Relaxed structures: In3Ga3N4As2

In In3Ga3N4As2, one Ga atom in 9 (site 2 of 3) was replaced by Si, Co or Sn. All runs used one cell of 36 atoms, in which the atoms and the lattice relaxed.

In3Ga3N4As2 (P3m1), relaxed in r2SCAN:
{"group": "P3m1", "cell": {"a": 3.585, "c": 18.303}, "sites": [["As", "1b", "1/3", "2/3", 0.4517], ["As", "1b", "1/3", "2/3", 0.7797], ["Ga", "1b", "1/3", "2/3", 0.3169], ["Ga", "1b", "1/3", "2/3", 0.644], ["Ga", "1c", "2/3", "1/3", 0.5103], ["In", "1b", "1/3", "2/3", 0.0142], ["In", "1c", "2/3", "1/3", 0.1696], ["In", "1c", "2/3", "1/3", 0.8588], ["N", "1b", "1/3", "2/3", 0.1323], ["N", "1c", "2/3", "1/3", 0.2893], ["N", "1c", "2/3", "1/3", 0.6177], ["N", "1c", "2/3", "1/3", 0.9755]]}

In3Ga3N4As2 (P3m1), relaxed in HSE06:
{"group": "P3m1", "cell": {"a": 3.583, "c": 18.265}, "sites": [["As", "1b", "1/3", "2/3", 0.4516], ["As", "1b", "1/3", "2/3", 0.7804], ["Ga", "1b", "1/3", "2/3", 0.3166], ["Ga", "1b", "1/3", "2/3", 0.644], ["Ga", "1c", "2/3", "1/3", 0.5103], ["In", "1b", "1/3", "2/3", 0.0142], ["In", "1c", "2/3", "1/3", 0.1692], ["In", "1c", "2/3", "1/3", 0.8592], ["N", "1b", "1/3", "2/3", 0.1321], ["N", "1c", "2/3", "1/3", 0.2886], ["N", "1c", "2/3", "1/3", 0.618], ["N", "1c", "2/3", "1/3", 0.9759]]}

Si substituting for Ga (site 2 of 3) in In3Ga3N4As2 (P3m1), 1 in 9, relaxed in r2SCAN:
36
Lattice="-0.0299 6.2312 0.0015 -5.3858 -3.0897 -0.0559 0.1894 0.0045 18.1324" pbc="T T T"
In -1.897 -1.039 0.297
In -3.715 2.101 0.285
In -0.092 2.094 0.273
N -1.912 -1.046 2.449
N -3.72 2.106 2.422
N -0.1 2.1 2.389
In -1.904 1.086 3.064
In -3.738 -2.049 3.167
In -0.118 4.129 3.287
N -4.484 0.376 5.094
N -1.555 1.632 5.244
N -4.51 3.615 5.217
Ga -1.082 -0.422 5.417
Si -5.236 -1.064 5.65
Ga -3.468 1.942 5.768
As -1.623 5.221 7.963
As -5.234 -0.992 8.079
As -3.42 2.081 8.201
Ga -3.425 4.227 9.132
Ga -1.618 0.982 9.215
Ga -5.307 1.1 9.163
N -3.437 -2.026 11.114
N -5.279 1.069 11.133
N -1.644 1.053 11.18
Ga -5.256 -0.997 11.604
Ga -1.659 -1.018 11.637
Ga -3.47 2.112 11.586
As -1.658 -1.014 14.12
As -3.46 2.101 14.073
As 0.129 2.085 14.145
In -3.474 -2.064 15.535
In -1.7 1.06 15.573
In 0.102 4.177 15.57
N -3.495 -2.061 17.65
N -1.718 1.057 17.693
N 0.075 4.178 17.689

Si substituting for Ga (site 2 of 3) in In3Ga3N4As2 (P3m1), 1 in 9, relaxed in PBEsol:
36
Lattice="-0.0309 6.2012 -0.0014 -5.3561 -3.0738 -0.0446 0.1549 -0.004 18.1721" pbc="T T T"
In -1.86 -1.032 0.325
In -3.668 2.096 0.294
In -0.064 2.082 0.274
N -3.677 2.105 2.43
N -0.07 2.087 2.389
N -1.87 -1.037 2.487
In -1.871 1.097 3.072
In -3.696 -2.037 3.197
In -0.084 4.105 3.257
N -4.515 0.406 5.113
N -4.484 -2.599 5.216
N -1.592 1.636 5.246
Ga -1.141 -0.447 5.418
Si -5.25 -1.052 5.661
Ga -3.487 1.953 5.778
As -1.664 5.178 7.952
As -5.25 -0.997 8.091
As -3.444 2.06 8.215
Ga -3.418 -2.001 9.172
Ga -1.649 0.952 9.243
Ga 0.025 4.161 9.244
N -3.462 -2.025 11.153
N -1.676 1.04 11.21
N 0.065 4.128 11.215
Ga -5.265 -1.002 11.627
Ga -1.688 -1.022 11.647
Ga -3.491 2.092 11.596
As -5.237 -1.007 14.13
As -1.652 -1.015 14.147
As -3.443 2.079 14.103
In -1.695 1.043 15.638
In -3.485 4.138 15.595
In 0.098 4.153 15.628
N -3.479 -2.055 17.709
N 0.063 4.151 17.743
N -1.718 1.04 17.753

Si substituting for Ga (site 2 of 3) in In3Ga3N4As2 (P3m1), 1 in 9, relaxed in HSE06:
36
Lattice="-0.0305 6.2212 0.0024 -5.3742 -3.0842 -0.0483 0.1619 0.007 18.143" pbc="T T T"
In -1.878 -1.036 0.306
In -3.691 2.1 0.287
In -0.077 2.087 0.269
N -3.691 2.105 2.416
N -0.082 2.091 2.376
N -1.891 -1.042 2.454
In -1.881 1.091 3.058
In -3.716 -2.047 3.174
In -0.093 4.116 3.256
N -4.518 0.388 5.092
N -1.582 1.631 5.232
N -4.518 3.619 5.199
Ga -1.139 -0.438 5.418
Si -5.256 -1.064 5.633
Ga -3.493 1.947 5.757
As -1.647 5.215 7.995
As -5.25 -0.991 8.073
As -3.439 2.08 8.203
Ga -3.421 -2.001 9.154
Ga -1.638 0.99 9.237
Ga 0.059 4.176 9.236
N -3.459 -2.025 11.139
N -5.285 1.065 11.159
N -1.665 1.06 11.202
Ga -5.267 -0.995 11.631
Ga -1.678 -1.015 11.643
Ga -3.486 2.109 11.607
As -1.667 -1.009 14.137
As -3.47 2.101 14.105
As 0.112 2.086 14.173
In -3.475 -2.055 15.559
In -1.712 1.057 15.596
In 0.085 4.176 15.594
N -3.497 -2.054 17.669
N -1.728 1.055 17.709
N 0.061 4.173 17.707

Co substituting for Ga (site 2 of 3) in In3Ga3N4As2 (P3m1), 1 in 9, spin-polarized, relaxed in r2SCAN:
{"group": "P31m", "cell": {"a": 6.175, "c": 18.394}, "sites": [["As", "1a", 0, 0, 0.4472], ["As", "1a", 0, 0, 0.7795], ["As", "2b", "1/3", "2/3", 0.4515], ["As", "2b", "1/3", "2/3", 0.7796], ["Co", "1a", 0, 0, 0.3139], ["Ga", "1a", 0, 0, 0.6442], ["Ga", "2b", "1/3", "2/3", 0.3141], ["Ga", "2b", "1/3", "2/3", 0.6438], ["Ga", "3c", 0, 0.3289, 0.5113], ["In", "1a", 0, 0, 0.0163], ["In", "2b", "1/3", "2/3", 0.0151], ["In", "3c", 0, 0.333, 0.8596], ["In", "3c", 0, 0.3352, 0.1718], ["N", "1a", 0, 0, 0.1329], ["N", "2b", "1/3", "2/3", 0.1309], ["N", "3c", 0, 0.3325, 0.9749], ["N", "3c", 0, 0.3326, 0.6187], ["N", "3c", 0, 0.3502, 0.2891]]}

Co substituting for Ga (site 2 of 3) in In3Ga3N4As2 (P3m1), 1 in 9, spin-polarized, relaxed in PBEsol:
{"group": "P31m", "cell": {"a": 6.125, "c": 18.457}, "sites": [["As", "1a", 0, 0, 0.441], ["As", "1a", 0, 0, 0.7796], ["As", "2b", "1/3", "2/3", 0.4507], ["As", "2b", "1/3", "2/3", 0.7784], ["Co", "1a", 0, 0, 0.3127], ["Ga", "1a", 0, 0, 0.6437], ["Ga", "2b", "1/3", "2/3", 0.314], ["Ga", "2b", "1/3", "2/3", 0.6418], ["Ga", "3c", 0, 0.3238, 0.5112], ["In", "1a", 0, 0, 0.0168], ["In", "2b", "1/3", "2/3", 0.0167], ["In", "3c", 0, 0.3335, 0.1726], ["In", "3c", 0, 0.3345, 0.8613], ["N", "1a", 0, 0, 0.1326], ["N", "2b", "1/3", "2/3", 0.1321], ["N", "3c", 0, 0.331, 0.618], ["N", "3c", 0, 0.3333, 0.9758], ["N", "3c", 0, 0.3422, 0.2898]]}

Co substituting for Ga (site 2 of 3) in In3Ga3N4As2 (P3m1), 1 in 9, spin-polarized, relaxed in HSE06:
{"group": "P31m", "cell": {"a": 6.174, "c": 18.374}, "sites": [["As", "1a", 0, 0, 0.4494], ["As", "1a", 0, 0, 0.7802], ["As", "2b", "1/3", "2/3", 0.4512], ["As", "2b", "1/3", "2/3", 0.7807], ["Co", "1a", 0, 0, 0.3132], ["Ga", "1a", 0, 0, 0.6442], ["Ga", "2b", "1/3", "2/3", 0.3129], ["Ga", "2b", "1/3", "2/3", 0.6445], ["Ga", "3c", 0, 0.3307, 0.5118], ["In", "1a", 0, 0, 0.0163], ["In", "2b", "1/3", "2/3", 0.0147], ["In", "3c", 0, 0.3324, 0.86], ["In", "3c", 0, 0.336, 0.1709], ["N", "1a", 0, 0, 0.1328], ["N", "2b", "1/3", "2/3", 0.1302], ["N", "3c", 0, 0.3323, 0.9752], ["N", "3c", 0, 0.3335, 0.6195], ["N", "3c", 0, 0.3532, 0.2877]]}

Sn substituting for Ga (site 2 of 3) in In3Ga3N4As2 (P3m1), 1 in 9, relaxed in r2SCAN:
{"group": "P31m", "cell": {"a": 6.262, "c": 18.369}, "sites": [["As", "1a", 0, 0, 0.4607], ["As", "1a", 0, 0, 0.7787], ["As", "2b", "1/3", "2/3", 0.4518], ["As", "2b", "1/3", "2/3", 0.7823], ["Ga", "1a", 0, 0, 0.6425], ["Ga", "2b", "1/3", "2/3", 0.3131], ["Ga", "2b", "1/3", "2/3", 0.6471], ["Ga", "3c", 0, 0.3414, 0.5135], ["In", "1a", 0, 0, 0.0159], ["In", "2b", "1/3", "2/3", 0.0122], ["In", "3c", 0, 0.3293, 0.8588], ["In", "3c", 0, 0.3406, 0.1688], ["N", "1a", 0, 0, 0.1339], ["N", "2b", "1/3", "2/3", 0.1283], ["N", "3c", 0, 0.331, 0.9748], ["N", "3c", 0, 0.3392, 0.6208], ["N", "3c", 0, 0.3948, 0.2857], ["Sn", "1a", 0, 0, 0.3114]]}

Sn substituting for Ga (site 2 of 3) in In3Ga3N4As2 (P3m1), 1 in 9, relaxed in PBEsol:
{"group": "P31m", "cell": {"a": 6.226, "c": 18.414}, "sites": [["As", "1a", 0, 0, 0.46], ["As", "1a", 0, 0, 0.7778], ["As", "2b", "1/3", "2/3", 0.4507], ["As", "2b", "1/3", "2/3", 0.7821], ["Ga", "1a", 0, 0, 0.6405], ["Ga", "2b", "1/3", "2/3", 0.3125], ["Ga", "2b", "1/3", "2/3", 0.6464], ["Ga", "3c", 0, 0.3422, 0.514], ["In", "1a", 0, 0, 0.0166], ["In", "2b", "1/3", "2/3", 0.0126], ["In", "3c", 0, 0.3282, 0.8601], ["In", "3c", 0, 0.3403, 0.1686], ["N", "1a", 0, 0, 0.1343], ["N", "2b", "1/3", "2/3", 0.1285], ["N", "3c", 0, 0.3307, 0.9755], ["N", "3c", 0, 0.3401, 0.621], ["N", "3c", 0, 0.3901, 0.2855], ["Sn", "1a", 0, 0, 0.3111]]}

Sn substituting for Ga (site 2 of 3) in In3Ga3N4As2 (P3m1), 1 in 9, relaxed in HSE06:
{"group": "P31m", "cell": {"a": 6.252, "c": 18.372}, "sites": [["As", "1a", 0, 0, 0.461], ["As", "1a", 0, 0, 0.7794], ["As", "2b", "1/3", "2/3", 0.4515], ["As", "2b", "1/3", "2/3", 0.7832], ["Ga", "1a", 0, 0, 0.6423], ["Ga", "2b", "1/3", "2/3", 0.3115], ["Ga", "2b", "1/3", "2/3", 0.6475], ["Ga", "3c", 0, 0.342, 0.5141], ["In", "1a", 0, 0, 0.0162], ["In", "2b", "1/3", "2/3", 0.0123], ["In", "3c", 0, 0.3289, 0.8595], ["In", "3c", 0, 0.3411, 0.1685], ["N", "1a", 0, 0, 0.1336], ["N", "2b", "1/3", "2/3", 0.1278], ["N", "3c", 0, 0.3308, 0.975], ["N", "3c", 0, 0.3391, 0.6215], ["N", "3c", 0, 0.3968, 0.2845], ["Sn", "1a", 0, 0, 0.3107]]}
